Relaxed structures: ZrO2

A uniaxial stress strained ZrO2 along [100]. Positive strain is tensile. The atoms and the rest of the lattice relaxed, so that the only stress is the imposed one.

ZrO2 (Pca21), -2.4% uniaxial strain along [100], relaxed in r2SCAN (VASP):
{"group": "Pca2_1", "cell": {"a": 5.161, "b": 5.115, "c": 5.124}, "sites": [["O", "4a", 0.1335, 0.9305, 0.1064], ["O", "4a", 0.234, 0.4628, 0.5014], ["Zr", "4a", 0.0293, 0.7337, 0.7482]]}

ZrO2 (Pca21), -2.4% uniaxial strain along [100], relaxed in PBEsol (ABINIT):
{"group": "Pca2_1", "cell": {"a": 5.128, "b": 5.09, "c": 5.094}, "sites": [["O", "4a", 0.1325, 0.9294, 0.1069], ["O", "4a", 0.235, 0.4622, 0.5018], ["Zr", "4a", 0.0298, 0.7333, 0.7474]]}

ZrO2 (Pca21), -2.4% uniaxial strain along [100], relaxed in LDA (VASP):
{"group": "Pca2_1", "cell": {"a": 5.094, "b": 5.067, "c": 5.066}, "sites": [["O", "4a", 0.1318, 0.9282, 0.1073], ["O", "4a", 0.2366, 0.4615, 0.5016], ["Zr", "4a", 0.03, 0.7329, 0.7471]]}

ZrO2 (Pca21), -1.2% uniaxial strain along [100], relaxed in r2SCAN (VASP):
{"group": "Pca2_1", "cell": {"a": 5.224, "b": 5.095, "c": 5.111}, "sites": [["O", "4a", 0.1339, 0.9311, 0.1069], ["O", "4a", 0.2322, 0.463, 0.5008], ["Zr", "4a", 0.03, 0.7336, 0.7483]]}

ZrO2 (Pca21), -1.2% uniaxial strain along [100], relaxed in PBEsol (ABINIT):
{"group": "Pca2_1", "cell": {"a": 5.191, "b": 5.069, "c": 5.081}, "sites": [["O", "4a", 0.1328, 0.9297, 0.1078], ["O", "4a", 0.2338, 0.462, 0.5009], ["Zr", "4a", 0.0305, 0.733, 0.7473]]}

ZrO2 (Pca21), -1.2% uniaxial strain along [100], relaxed in LDA (VASP):
{"group": "Pca2_1", "cell": {"a": 5.157, "b": 5.045, "c": 5.051}, "sites": [["O", "4a", 0.1321, 0.9282, 0.1085], ["O", "4a", 0.2356, 0.4609, 0.5007], ["Zr", "4a", 0.0307, 0.7325, 0.7468]]}

ZrO2 (Pca21), +1.2% uniaxial strain along [100], relaxed in r2SCAN (VASP):
{"group": "Pca2_1", "cell": {"a": 5.351, "b": 5.059, "c": 5.09}, "sites": [["O", "4a", 0.1343, 0.9328, 0.1074], ["O", "4a", 0.2271, 0.4641, 0.4994], ["Zr", "4a", 0.0312, 0.7335, 0.7493]]}

ZrO2 (Pca21), +1.2% uniaxial strain along [100], relaxed in PBEsol (ABINIT):
{"group": "Pca2_1", "cell": {"a": 5.317, "b": 5.03, "c": 5.057}, "sites": [["O", "4a", 0.133, 0.9305, 0.1091], ["O", "4a", 0.2299, 0.4622, 0.4993], ["Zr", "4a", 0.0318, 0.7327, 0.7476]]}

ZrO2 (Pca21), +1.2% uniaxial strain along [100], relaxed in LDA (VASP):
{"group": "Pca2_1", "cell": {"a": 5.282, "b": 5.003, "c": 5.024}, "sites": [["O", "4a", 0.1319, 0.9278, 0.1112], ["O", "4a", 0.2333, 0.46, 0.4985], ["Zr", "4a", 0.0322, 0.7319, 0.7463]]}

ZrO2 (Pca21), +2.4% uniaxial strain along [100], relaxed in r2SCAN (VASP):
{"group": "Pca2_1", "cell": {"a": 5.415, "b": 5.043, "c": 5.082}, "sites": [["O", "4a", 0.1347, 0.9345, 0.1068], ["O", "4a", 0.2235, 0.4656, 0.4988], ["Zr", "4a", 0.0318, 0.7337, 0.7504]]}

ZrO2 (Pca21), +2.4% uniaxial strain along [100], relaxed in PBEsol (ABINIT):
{"group": "Pca2_1", "cell": {"a": 5.38, "b": 5.012, "c": 5.047}, "sites": [["O", "4a", 0.1332, 0.9314, 0.1093], ["O", "4a", 0.2272, 0.4629, 0.4985], ["Zr", "4a", 0.0325, 0.7327, 0.7482]]}

ZrO2 (Pca21), +2.4% uniaxial strain along [100], relaxed in LDA (VASP):
{"group": "Pca2_1", "cell": {"a": 5.345, "b": 4.983, "c": 5.012}, "sites": [["O", "4a", 0.1317, 0.9279, 0.1122], ["O", "4a", 0.2316, 0.4599, 0.4975], ["Zr", "4a", 0.033, 0.7316, 0.7463]]}

ZrO2 (Pca21), +2.4% uniaxial strain along [100], other dimensions held, relaxed in r2SCAN (VASP):
{"group": "Pca2_1", "cell": {"a": 5.415, "b": 5.076, "c": 5.1}, "sites": [["O", "4a", 0.1364, 0.9373, 0.1038], ["O", "4a", 0.2206, 0.4681, 0.5001], ["Zr", "4a", 0.0313, 0.7347, 0.7521]]}

ZrO2 (Pca21), +2.4% uniaxial strain along [100], other dimensions held, relaxed in PBEsol (ABINIT):
{"group": "Pca2_1", "cell": {"a": 5.38, "b": 5.049, "c": 5.068}, "sites": [["O", "4a", 0.1352, 0.9346, 0.1058], ["O", "4a", 0.2243, 0.4657, 0.5002], ["Zr", "4a", 0.0318, 0.7337, 0.75]]}

ZrO2 (Pca21), +2.4% uniaxial strain along [100], other dimensions held, relaxed in LDA (VASP):
{"group": "Pca2_1", "cell": {"a": 5.345, "b": 5.024, "c": 5.037}, "sites": [["O", "4a", 0.1342, 0.9315, 0.1081], ["O", "4a", 0.2288, 0.463, 0.4996], ["Zr", "4a", 0.0322, 0.7327, 0.7483]]}
